Dy2Gd2Ni13B4 (Cmmm)

The starting structure is that of Dy4Ni13C4 (Cmmm), with the Dy on one of its sites replaced by Gd, and C replaced by B.

VASP relaxed the atoms and the lattice in PBE+U, with PBE PAW potentials (B, Ni_pv, Gd, Dy_3), a 520 eV cutoff, Gaussian smearing of 0.1 eV, U = 6 eV on Gd f and 3×3×7 k-points along the computed cell's own vectors. The spins are collinear and spin–orbit coupling is left out, so no moment has an orbital part. An atom's moment is the part within a sphere round it, so the atoms' moments needn't add up to the cell's. In a test, a search of spin orders like the one below ended with antiparallel spins for three in four known antiferromagnets, and with parallel ones for seven in eight ferromagnets.

Computing times, on virtual CPUs of a shared Intel Xeon server
Method | k-points | Work | Runs | Total CPU time
PBE+U (VASP) | 3×3×7 | 1 cell of 21 atoms, relaxed | 4 | 26 h
A total includes any relaxation, mostly from another method's geometry, and further runs for band edges, spin states, other properties or references, whose cells and meshes can differ.

The 4f electrons of Dy are frozen in the core, as in Dy³⁺, so no computed moment includes theirs. By Hund's rules the free ion has 10 μB, from spin and orbit together, and a crystal's field can lower that. The PBE+U formation energy is against the pure elements, each relaxed by the same method, and has no fitted corrections. In a test on known compounds, such values lay typically 0.05 eV per atom from measured enthalpies, and over 0.18 in one case of ten. It doesn't show whether the crystal is stable against other compounds.

Property | Method and value
Net spin moment of the 21-atom cell, without the 4f electrons of Dy | PBE+U gives 14.00 μB
Formation energy | PBE+U gives −0.366 eV/atom
Volume | PBE+U gives 13.51 Å³ per atom

In PBE+U the state given has parallel spins, and no gap or one of under 0.1 eV. Its spins started with sizes of 1.5 μB on Ni and 7 μB on Gd. The crystal was first relaxed from a start with the spin of Gd opposed to those of the 3d metals, and two other patterns of signs were then tried at that geometry. The first state is the one given. The nearest other had antiparallel spins that cancel, and lay 2 meV per atom of Gd above it. So small a difference leaves the true order open. The relaxation kept the symmetry of the atoms and their starting spins. Any distortions of under 0.02 Å were then averaged out.

The crystal is orthorhombic (Cmmm). Its 21-atom cell in JSON:
{"lattice_angstrom": [[5.9825, -6.094, 0.0], [5.9825, 6.094, 0.0], [0.0, 0.0, 3.8901]], "species": ["B", "B", "B", "B", "Ni", "Ni", "Ni", "Ni", "Ni", "Ni", "Ni", "Ni", "Ni", "Ni", "Ni", "Ni", "Ni", "Gd", "Gd", "Dy", "Dy"], "fractional": [[0.4355, 0.5645, 0.0], [0.5645, 0.4355, 0.0], [0.5, 0.0, 0.0], [0.0, 0.5, 0.0], [0.5, 0.0, 0.5], [0.0, 0.5, 0.5], [0.0, 0.0, 0.0], [0.423, 0.7897, 0.0], [0.577, 0.2103, 0.0], [0.2103, 0.577, 0.0], [0.7897, 0.423, 0.0], [0.7129, 0.9225, 0.0], [0.2871, 0.0775, 0.0], [0.0775, 0.2871, 0.0], [0.9225, 0.7129, 0.0], [0.8766, 0.8766, 0.5], [0.1234, 0.1234, 0.5], [0.8092, 0.1908, 0.5], [0.1908, 0.8092, 0.5], [0.6515, 0.6515, 0.5], [0.3485, 0.3485, 0.5]]}

Spin moments in μB, without the 4f electrons of Dy, in the same order of atoms:
PBE+U: 0.00 0.00 0.00 0.00 −0.01 −0.01 −0.07 −0.02 −0.02 −0.02 −0.02 −0.04 −0.04 −0.04 −0.04 −0.06 −0.06 6.90 6.90 0.01 0.01